Relaxed structures: Pu2SOF2

The S and F atoms of Pu2SOF2 were arranged in different patterns on the sites that they share. All patterns used one cell of 12 atoms with 6 of these sites, and the atoms and the lattice relaxed.

Pu2SOF2 (P-4m2), P-4m2 order with 33% unlike pairs, spin-polarized, relaxed in PBEsol:
{"group": "P-4m2", "cell": {"a": 4.172, "c": 5.844}, "sites": [["F", "1c", 0.5, 0.5, 0.5], ["F", "1d", 0, 0, 0.5], ["O", "1b", 0.5, 0.5, 0], ["Pu", "2g", 0, 0.5, 0.7611], ["S", "1a", 0, 0, 0]]}

Pu2SOF2 (P-4m2), P-4m2 order with 33% unlike pairs, spin-polarized, relaxed in r2SCAN:
{"group": "P-4m2", "cell": {"a": 4.252, "c": 5.908}, "sites": [["F", "1c", 0.5, 0.5, 0.5], ["F", "1d", 0, 0, 0.5], ["O", "1b", 0.5, 0.5, 0], ["Pu", "2g", 0, 0.5, 0.7577], ["S", "1a", 0, 0, 0]]}

Pu2SOF2 (P-4m2), P-4m2 order with 100% unlike pairs, spin-polarized, relaxed in PBEsol:
{"group": "P-4m2", "cell": {"a": 4.118, "c": 5.89}, "sites": [["F", "1a", 0, 0, 0], ["F", "1c", 0.5, 0.5, 0.5], ["O", "1b", 0.5, 0.5, 0], ["Pu", "2g", 0, 0.5, 0.7812], ["S", "1d", 0, 0, 0.5]]}

Pu2SOF2 (P-4m2), P-4m2 order with 100% unlike pairs, spin-polarized, relaxed in r2SCAN:
{"group": "P-4m2", "cell": {"a": 4.194, "c": 5.995}, "sites": [["F", "1a", 0, 0, 0], ["F", "1c", 0.5, 0.5, 0.5], ["O", "1b", 0.5, 0.5, 0], ["Pu", "2g", 0, 0.5, 0.781], ["S", "1d", 0, 0, 0.5]]}

Pu2SOF2 (P-4m2), P-4m2 order with 67% unlike pairs, spin-polarized, relaxed in PBEsol:
{"group": "P-4m2", "cell": {"a": 4.103, "c": 5.918}, "sites": [["F", "1a", 0, 0, 0], ["F", "1d", 0, 0, 0.5], ["O", "1b", 0.5, 0.5, 0], ["Pu", "2g", 0, 0.5, 0.7802], ["S", "1c", 0.5, 0.5, 0.5]]}

Pu2SOF2 (P-4m2), P-4m2 order with 67% unlike pairs, spin-polarized, relaxed in r2SCAN:
{"group": "P-4m2", "cell": {"a": 4.18, "c": 6.036}, "sites": [["F", "1a", 0, 0, 0], ["F", "1d", 0, 0, 0.5], ["O", "1b", 0.5, 0.5, 0], ["Pu", "2g", 0, 0.5, 0.7802], ["S", "1c", 0.5, 0.5, 0.5]]}

Pu2SOF2 (I222), spin-polarized, unstable to distortion according to a learned potential, relaxed in r2SCAN:
{"group": "I222", "cell": {"a": 5.905, "b": 6.016, "c": 11.863}, "sites": [["F", "2a", 0, 0, 0], ["F", "2d", 0, 0.5, 0], ["F", "4i", 0, 0, 0.2426], ["O", "4j", 0, 0.5, 0.237], ["Pu", "8k", 0.2341, 0.2541, 0.1376], ["S", "2b", 0, 0.5, 0.5], ["S", "2c", 0, 0, 0.5]]}
